Computed properties of V3CrSe8 (P-3m1)

V3CrSe8 was derived from VSe2 (P-3m1) by replacing 25% of the V by Cr in an ordered pattern.

Our DFT code relaxed the cell in r2SCAN+rVV10, with our DFT code's soft PAW datasets, plane waves to 500 eV, Gaussian smearing of 0.1 eV. That geometry also served for the hybrid HSE06 (our DFT code) and BEEF-vdW (VASP).

Computing times, on virtual CPUs of a shared AMD EPYC server
Method | k-points | One run
r2SCAN+rVV10 (our DFT code) | 6×6×6 | 81 s on 2 CPUs
BEEF-vdW (VASP) | 6×6×6 | not given
r2SCAN (our DFT code) | 6×6×6 | 64 s on 2 CPUs
HSE06 (our DFT code) | 6×6×6 | 87 s on 16 CPUs
PBEsol+DMFT (w2dynamics) | 6×6×6 | not given
One run is the wall time to compute the 12-atom cell from scratch, at fixed geometry with those k-points, plus any analysis of its bands, orbitals and charges, which differs between methods. DMFT's k-points and times are for primitive cells, which can have fewer atoms, and one run covers its bands and all the iterations of its loop.

r2SCAN+rVV10 tends to overstate a metal's moments. HSE06 tends to make a metal's bands too wide and its moments too large, so a GGA is often nearer to measurement. BEEF-vdW is a GGA with nonlocal correlation for dispersion forces, fitted with surface chemistry in mind. The density of states is a broadened average over interpolated bands, and can be 20% or more from the value at the Fermi level itself. The spins were started parallel, and another order may lie lower.

data_V3CrSe8
_symmetry_space_group_name_H-M 'P-3m1'
_symmetry_Int_Tables_number 164
_cell_length_a 6.9
_cell_length_b 6.9
_cell_length_c 5.958
_cell_angle_alpha 90
_cell_angle_beta 90
_cell_angle_gamma 120
loop_
_atom_site_label
_atom_site_fract_x
_atom_site_fract_y
_atom_site_fract_z
Cr1 0 0 0
V1 0 0.5 0
Se1 0.333 0.1665 0.2506
Se2 0.3333 0.6667 0.2541

Property | r2SCAN+rVV10 | HSE06 | BEEF-vdW
Formation energy (eV/atom) | −0.793 | n/a | n/a
Spin moment per atom (μB) | 0.46 | 0.46 | 0.44
Volume per atom (Å³) | 20.47 | n/a | n/a
Density of states within 0.4 eV of E_F (states/eV per atom) | 0.53 | 0.32 | 0.66

It has no band gap in r2SCAN+rVV10. It has none in HSE06 either. LDA in the program VASP disagrees on the spin moment per atom, giving 0.12 μB. Local-orbital LDA in the program CP2K has no result, as it didn't converge within the allowed steps. Dynamical mean-field theory (PBEsol+DMFT in w2dynamics; U = 4.5 eV and J = 0.7 eV on Cr d; U = 4.9 eV and J = 0.64 eV on V d; a static U of 3 eV on Se p) describes the paramagnet at 600 K. Such results depend on U and J, and some true Mott insulators stay metals. The paramagnet is a metal whose carriers scatter off the localised d electrons of Cr, so no mass enhancement is given. It has unscreened d moments of up to 2.8 μB.

At 0 K, r2SCAN+rVV10 finds it unstable, with imaginary vibration at the zone centre (down to 83i cm⁻¹), though rVV10 in our DFT code finds no imaginary vibration at the zone centre.